Crystal record: Mn6Si3Ge (R3m)

This crystal was built from Mn3Ge2 (R-3m) by replacing 75% of the Ge by Si in an ordered pattern.

How was it computed?
The geometry is from r2SCAN (VASP, 500 eV cutoff) under symmetry constraints. Values from PBEsol (Quantum ESPRESSO) and the machine-learned potential PET-OMat-S follow a separate relaxation.

Computing times, on virtual CPUs of a shared Intel Xeon server
Method | k-points | One run
r2SCAN (VASP) | 8×8×8 | not given
PBEsol (Quantum ESPRESSO) | 8×8×8 | 3.4 min on 16 CPUs
SCAN+rVV10 (VASP) | 8×8×8 | not given
PET-OMat-S | n/a | under 1 s on 1 CPU
PBEsol+DMFT (w2dynamics) | 8×8×8 | not given
One run is the wall time to compute the 10-atom cell from scratch, at fixed geometry with those k-points, plus any analysis of its bands, orbitals and charges, which differs between methods. DMFT's k-points and times are for primitive cells, which can have fewer atoms, and one run covers its bands and all the iterations of its loop.

r2SCAN tends to overstate a metal's moments. The formation energy's elemental references include antiferromagnetic fcc Mn. The spins were started parallel, and another order may lie lower.

What does the calculation predict?
Method | Formation energy (eV/atom) | Spin moment per atom (μB) | Volume per atom (Å³) | Bulk modulus (GPa)
r2SCAN | −0.129 | 1.56 | 14.12 | n/a
PBEsol | −0.263 | 0.59 | 12.45 | n/a
PET-OMat-S | −0.238 | n/a | 13.06 | 147

It has no band gap in r2SCAN, and the states at the Fermi level are mainly Mn d. Dynamical mean-field theory (PBEsol+DMFT in w2dynamics; U = 6 eV and J = 0.76 eV on Mn d) describes the paramagnet at 600 K. Such results depend on U and J. The paramagnet is a bad metal, in which d electrons of Mn scatter too strongly to form quasiparticles, so it has no mass enhancement. It has unscreened d moments of up to 1.9 μB.

What is known of its stability?
At 0 K, PET-OMat-S finds no imaginary vibration in a supercell of 80 atoms.

Where are the atoms?
The crystal is trigonal (R3m). Its primitive cell in JSON:
{"lattice_angstrom": [[-5.0936, 0.0, 0.0], [2.5468, -4.4112, 0.0], [2.5468, 1.4704, 6.2829]], "species": ["Mn", "Mn", "Mn", "Mn", "Mn", "Mn", "Si", "Si", "Si", "Ge"], "fractional": [[0.7117, 0.6051, 0.3168], [0.2908, 0.3929, 0.6837], [0.7117, 0.1065, 0.3168], [0.2908, 0.8979, 0.6837], [0.2103, 0.6051, 0.3168], [0.7859, 0.3929, 0.6837], [0.237, 0.1185, 0.3555], [0.7626, 0.8813, 0.6439], [0.6634, 0.3317, 0.9951], [0.3359, 0.6679, 0.0038]]}